Relaxed structures: NbCuAl

Films of NbCuAl with (110) faces were cut to different thicknesses. Each has the bulk's composition, and bare surfaces. The in-plane lattice was held at the bulk's, and all atoms relaxed.

NbCuAl (I4mm), relaxed in PBEsol:
{"group": "I4mm", "cell": {"a": 2.869, "c": 10.558}, "sites": [["Al", "2a", 0, 0, 0.3152], ["Cu", "2a", 0, 0, 0.6757], ["Nb", "2a", 0, 0, 0.0011]]}

NbCuAl (I4mm), relaxed in r2SCAN+SOC:
{"group": "I4mm", "cell": {"a": 2.885, "c": 10.59}, "sites": [["Al", "2a", 0, 0, 0.3143], ["Cu", "2a", 0, 0, 0.677], ["Nb", "2a", 0, 0, 0.0008]]}

The (110) surface of NbCuAl (I4mm), 4.1 Å film, relaxed in r2SCAN:
6
Lattice="5.6743 -0.0083 0 -1.4614 3.8095 0 0 0 15.0272" pbc="T T F"
Al 1.876 0.72 6.398
Nb -0.722 1.908 6.622
Cu 2.406 3.108 6.557
Nb 0.009 0.003 8.405
Cu 3.137 1.203 8.47
Al 1.145 2.624 8.629

The (110) surface of NbCuAl (I4mm), 4.1 Å film, relaxed in PBEsol:
6
Lattice="5.6556 -0.0032 0 -1.4532 3.7881 0 0 0 15.0272" pbc="T T F"
Al 1.861 0.714 6.389
Nb -0.72 1.897 6.629
Cu 2.412 3.098 6.569
Nb 0.007 0.003 8.398
Cu 3.139 1.204 8.458
Al 1.135 2.608 8.638

The (110) surface of NbCuAl (I4mm), 4.1 Å film, relaxed in r2SCAN+SOC:
6
Lattice="5.6744 -0.0082 0 -1.4614 3.8095 0 0 0 15.0272" pbc="T T F"
Al 1.875 0.719 6.4
Nb -0.722 1.908 6.621
Cu 2.407 3.109 6.557
Nb 0.008 0.003 8.406
Cu 3.138 1.204 8.47
Al 1.145 2.624 8.627

The (110) surface of NbCuAl (I4mm), 8.1 Å film, relaxed in r2SCAN:
12
Lattice="5.6743 -0.0083 0 -1.4614 3.8095 0 0 0 19.0815" pbc="T T F"
Al 1.898 0.728 6.391
Cu 2.437 3.12 6.532
Nb 4.929 1.891 6.575
Al 1.09 2.603 8.496
Nb 4.209 3.8 8.46
Cu 3.176 1.218 8.576
Cu 2.445 3.123 10.505
Al 1.821 0.698 10.586
Nb 4.94 1.895 10.621
Cu 3.167 1.215 12.549
Nb 4.199 3.796 12.507
Al 1.167 2.633 12.69

The (110) surface of NbCuAl (I4mm), 8.1 Å film, relaxed in PBEsol:
12
Lattice="5.6556 -0.0032 0 -1.4532 3.7881 0 0 0 19.0815" pbc="T T F"
Al 1.883 0.722 6.393
Cu 2.446 3.111 6.548
Nb 4.908 1.883 6.601
Al 1.083 2.588 8.497
Nb 4.196 3.783 8.472
Cu 3.175 1.218 8.582
Cu 2.449 3.112 10.5
Al 1.81 0.694 10.584
Nb 4.923 1.889 10.61
Cu 3.173 1.217 12.533
Nb 4.181 3.777 12.481
Al 1.157 2.616 12.689

The (110) surface of NbCuAl (I4mm), 8.1 Å film, relaxed in r2SCAN+SOC:
12
Lattice="5.6744 -0.0082 0 -1.4614 3.8095 0 0 0 19.0815" pbc="T T F"
Al 1.898 0.728 6.393
Cu 2.437 3.12 6.532
Nb 4.929 1.891 6.574
Al 1.09 2.603 8.496
Nb 4.209 3.8 8.461
Cu 3.176 1.218 8.576
Cu 2.445 3.123 10.506
Al 1.821 0.698 10.586
Nb 4.94 1.895 10.621
Cu 3.168 1.215 12.549
Nb 4.198 3.796 12.507
Al 1.167 2.633 12.689

The (110) surface of NbCuAl (I4mm), 12.2 Å film, relaxed in r2SCAN:
18
Lattice="5.6743 -0.0083 0 -1.4614 3.8095 0 0 0 23.1358" pbc="T T F"
Al 1.893 0.726 6.389
Cu 2.447 3.124 6.548
Nb -0.728 1.906 6.557
Cu 3.182 1.221 8.539
Al 1.089 2.603 8.498
Nb 4.206 3.799 8.475
Cu 2.452 3.126 10.52
Al 1.827 0.701 10.555
Nb 4.932 1.892 10.567
Cu 3.183 1.221 12.616
Al 1.096 2.606 12.581
Nb 4.201 3.797 12.569
Al 1.819 0.698 14.637
Cu 2.451 3.125 14.597
Nb 4.937 1.894 14.661
Nb 0.002 0.001 16.579
Cu 3.178 1.219 16.588
Al 1.163 2.631 16.747

The (110) surface of NbCuAl (I4mm), 12.2 Å film, relaxed in PBEsol:
18
Lattice="5.6556 -0.0032 0 -1.4532 3.7881 0 0 0 23.1358" pbc="T T F"
Al 1.882 0.722 6.4
Nb 4.919 1.887 6.599
Cu 2.455 3.115 6.574
Al 1.081 2.588 8.511
Nb 4.193 3.781 8.498
Cu 3.181 1.22 8.556
Cu 2.459 3.116 10.525
Al 1.816 0.697 10.562
Nb 4.914 1.885 10.572
Cu 3.186 1.222 12.611
Al 1.089 2.591 12.574
Nb 4.188 3.779 12.564
Al 1.808 0.693 14.625
Nb 4.92 1.887 14.638
Cu 2.454 3.114 14.579
Nb 4.193 3.781 16.537
Cu 3.181 1.22 16.562
Al 1.155 2.616 16.736

The (110) surface of NbCuAl (I4mm), 12.2 Å film, relaxed in r2SCAN+SOC:
18
Lattice="5.6744 -0.0082 0 -1.4614 3.8095 0 0 0 23.1358" pbc="T T F"
Al 1.893 0.726 6.39
Cu 2.447 3.124 6.549
Nb -0.728 1.906 6.556
Cu 3.182 1.221 8.538
Al 1.088 2.603 8.499
Nb 4.206 3.799 8.475
Cu 2.452 3.126 10.52
Al 1.827 0.701 10.555
Nb 4.932 1.892 10.567
Cu 3.183 1.221 12.616
Al 1.096 2.605 12.581
Nb 4.201 3.797 12.569
Al 1.819 0.698 14.637
Cu 2.451 3.125 14.598
Nb 4.937 1.894 14.661
Nb 0.002 0.001 16.579
Cu 3.178 1.219 16.587
Al 1.163 2.631 16.745

The (110) surface of NbCuAl (I4mm), 16.2 Å film, relaxed in r2SCAN:
24
Lattice="5.6743 -0.0083 0 -1.4614 3.8095 0 0 0 27.1902" pbc="T T F"
Al 1.902 0.73 6.378
Nb -0.723 1.908 6.548
Cu 2.451 3.125 6.537
Cu 3.188 1.223 8.526
Al 1.096 2.605 8.488
Nb 4.207 3.799 8.465
Al 1.826 0.7 10.54
Cu 2.452 3.126 10.52
Nb 4.935 1.893 10.552
Cu 3.181 1.22 12.585
Al 1.096 2.605 12.573
Nb 4.192 3.793 12.571
Al 1.826 0.701 14.617
Nb 4.922 1.888 14.619
Cu 2.45 3.125 14.605
Nb 4.204 3.798 16.638
Cu 3.183 1.221 16.67
Al 1.095 2.605 16.651
Al 1.827 0.701 18.702
Nb 4.937 1.894 18.725
Cu 2.458 3.128 18.665
Nb 0.008 0.003 20.642
Cu 3.182 1.221 20.653
Al 1.171 2.634 20.813

The (110) surface of NbCuAl (I4mm), 16.2 Å film, relaxed in PBEsol:
24
Lattice="5.6556 -0.0032 0 -1.4532 3.7881 0 0 0 27.1902" pbc="T T F"
Al 1.888 0.724 6.404
Nb 4.924 1.889 6.602
Cu 2.458 3.116 6.576
Al 1.087 2.59 8.514
Nb 4.193 3.781 8.5
Cu 3.187 1.223 8.556
Cu 2.459 3.116 10.539
Al 1.814 0.696 10.558
Nb 4.919 1.887 10.57
Cu 3.187 1.222 12.591
Al 1.088 2.59 12.58
Nb 4.179 3.776 12.579
Al 1.814 0.696 14.611
Nb 4.906 1.882 14.612
Cu 2.46 3.116 14.599
Al 1.088 2.59 16.632
Nb 4.192 3.781 16.62
Cu 3.186 1.222 16.651
Cu 2.461 3.117 18.634
Al 1.814 0.696 18.676
Nb 4.92 1.887 18.69
Cu 3.185 1.222 20.614
Nb 4.198 3.783 20.588
Al 1.161 2.618 20.786

The (110) surface of NbCuAl (I4mm), 16.2 Å film, relaxed in r2SCAN+SOC:
24
Lattice="5.6744 -0.0082 0 -1.4614 3.8095 0 0 0 27.1902" pbc="T T F"
Al 1.902 0.73 6.379
Nb -0.722 1.908 6.548
Cu 2.451 3.125 6.538
Cu 3.188 1.223 8.525
Al 1.095 2.605 8.489
Nb 4.207 3.799 8.465
Al 1.826 0.7 10.54
Cu 2.452 3.126 10.52
Nb 4.935 1.893 10.552
Cu 3.181 1.22 12.585
Al 1.095 2.605 12.573
Nb 4.192 3.793 12.571
Al 1.826 0.701 14.617
Nb 4.922 1.888 14.619
Cu 2.451 3.125 14.605
Nb 4.204 3.798 16.638
Cu 3.183 1.221 16.67
Al 1.095 2.605 16.651
Al 1.826 0.701 18.702
Nb 4.937 1.894 18.725
Cu 2.458 3.128 18.665
Nb 0.008 0.003 20.642
Cu 3.182 1.221 20.652
Al 1.171 2.634 20.811
